Relaxed structures: Y6UO12

One point defect at a time was put into Y6UO12: Y vacancy; Y interstitial; Li interstitial. The perfect cell has 38 atoms. In each cell the atoms and the lattice relaxed.

Y6UO12 (R-3), relaxed in r2SCAN:
{"group": "R-3", "cell": {"a": 9.945, "c": 9.373}, "sites": [["O", "18f", 0.03, 0.2205, 0.3978], ["O", "18f", 0.0358, 0.1958, 0.887], ["U", "3a", 0, 0, 0], ["Y", "18f", 0.0376, 0.2511, 0.6417]]}

A neutral Y vacancy in Y6UO12 (R-3), 38-atom cell, spin-polarized, relaxed in PBEsol:
37
Lattice="4.9376 2.8658 -6.1794 -4.9952 2.8513 -6.2321 0.0413 5.6804 6.1889" pbc="T T T"
O 1.254 4.084 -8.702
O -2.136 5.272 -8.714
O -0.795 3.775 -6.836
O 2 5.984 -6.809
O -1.278 7.189 -6.608
Y 1.443 3.869 -6.43
Y -2.341 5.271 -6.444
Y 0.811 7.883 -6.414
U 4.913 2.886 -6.167
O 3.666 4.193 -5.329
O -3.199 3.219 -5.178
O -0.619 9.679 -5.21
O 0.941 4.319 -4.267
O -1.774 5.379 -4.157
O 0.597 7.447 -4.136
Y 0.794 2.254 -3.33
Y -3.413 6.76 -3.294
Y 2.635 8.13 -3.294
U -0.014 5.7 -3.119
Y -2.666 3.197 -2.906
Y -0.777 9.19 -2.926
O -4.015 4.846 -2.441
O -0.611 3.954 -2.07
O -1.234 7.07 -2.095
O 1.595 6.152 -2.025
O 3.188 8.124 -1.056
O 0.586 1.731 -1.015
O -3.767 7.225 -1.025
Y 2.359 6.085 0.125
Y -0.861 3.464 0.176
Y -1.441 7.498 0.209
O 1.295 4.124 0.632
O -2.028 5.378 0.593
O 0.787 7.555 0.596
O -0.562 3.951 2.399
O 2.09 6.053 2.529
O -1.243 7.282 2.474

A neutral Y vacancy in Y6UO12 (R-3), 38-atom cell, spin-polarized, relaxed in r2SCAN:
37
Lattice="4.9805 2.8634 -6.1931 -5.0454 2.8476 -6.252 0.046 5.7402 6.236" pbc="T T T"
O -2.158 5.334 -8.763
O 1.224 4.093 -8.731
O -0.841 3.776 -6.868
O 2.052 5.984 -6.806
O -1.208 7.195 -6.688
Y 1.424 3.886 -6.45
Y -2.407 5.256 -6.422
Y 0.92 7.913 -6.41
U 4.951 2.867 -6.185
O 3.75 4.178 -5.319
O -3.247 3.236 -5.189
O -0.65 9.701 -5.216
O 0.931 4.335 -4.275
O -1.779 5.433 -4.18
O 0.596 7.489 -4.132
Y 0.762 2.243 -3.35
Y -3.436 6.799 -3.298
Y 2.631 8.217 -3.259
U -0.011 5.722 -3.114
Y -2.724 3.21 -2.898
Y -0.795 9.226 -2.921
O -4.07 4.895 -2.42
O -0.631 3.982 -2.069
O -1.24 7.089 -2.084
O 1.601 6.166 -2.007
O 0.607 1.725 -1.033
O -3.782 7.28 -0.985
O 3.205 8.197 -1.031
Y -0.838 3.477 0.179
Y 2.335 6.127 0.159
Y -1.445 7.55 0.242
O 1.326 4.135 0.634
O -1.977 5.403 0.647
O 0.795 7.606 0.615
O -0.61 3.951 2.492
O -1.266 7.357 2.521
O 2.103 6.114 2.595

A neutral Y interstitial in Y6UO12 (R-3), 38-atom cell, spin-polarized, relaxed in PBEsol:
{"group": "R3", "cell": {"a": 10.041, "c": 18.733}, "sites": [["O", "9b", 0.0124, 0.2027, 0.0628], ["O", "9b", 0.0233, 0.1989, 0.8054], ["O", "9b", 0.0315, 0.2249, 0.2991], ["O", "9b", 0.0552, 0.2113, 0.555], ["O", "9b", 0.1358, 0.6971, 0.3662], ["O", "9b", 0.1438, 0.6894, 0.862], ["O", "9b", 0.1647, 0.6779, 0.6079], ["O", "9b", 0.1856, 0.72, 0.1056], ["U", "3a", 0, 0, 0.0223], ["U", "3a", 0, 0, 0.4999], ["Y", "3a", 0, 0, 0.867], ["Y", "9b", 0.0297, 0.2578, 0.1798], ["Y", "9b", 0.035, 0.245, 0.6795], ["Y", "9b", 0.0886, 0.7143, 0.484], ["Y", "9b", 0.1238, 0.7067, 0.9839]]}

A neutral Li interstitial in Y6UO12 (R-3), 38-atom cell, spin-polarized, relaxed in PBEsol:
{"group": "R-3", "cell": {"a": 9.893, "c": 18.669}, "sites": [["Li", "3b", 0, 0, 0.5], ["O", "18f", 0.0234, 0.2184, 0.0507], ["O", "18f", 0.0323, 0.1945, 0.8091], ["O", "18f", 0.036, 0.2095, 0.5519], ["O", "18f", 0.0404, 0.2058, 0.3031], ["U", "6c", 0, 0, 0.2489], ["Y", "18f", 0.0281, 0.2465, 0.9289], ["Y", "18f", 0.0487, 0.2646, 0.4252]]}

A neutral Li interstitial in Y6UO12 (R-3), 38-atom cell, spin-polarized, relaxed in r2SCAN:
{"group": "R-3", "cell": {"a": 9.955, "c": 18.791}, "sites": [["Li", "3a", 0, 0, 0], ["O", "18f", 0.0228, 0.8046, 0.5508], ["O", "18f", 0.0311, 0.8376, 0.3093], ["O", "18f", 0.0357, 0.8267, 0.0521], ["O", "18f", 0.0396, 0.8346, 0.803], ["U", "6c", 0, 0, 0.2513], ["Y", "18f", 0.0277, 0.7818, 0.4287], ["Y", "18f", 0.0485, 0.7844, 0.9249]]}
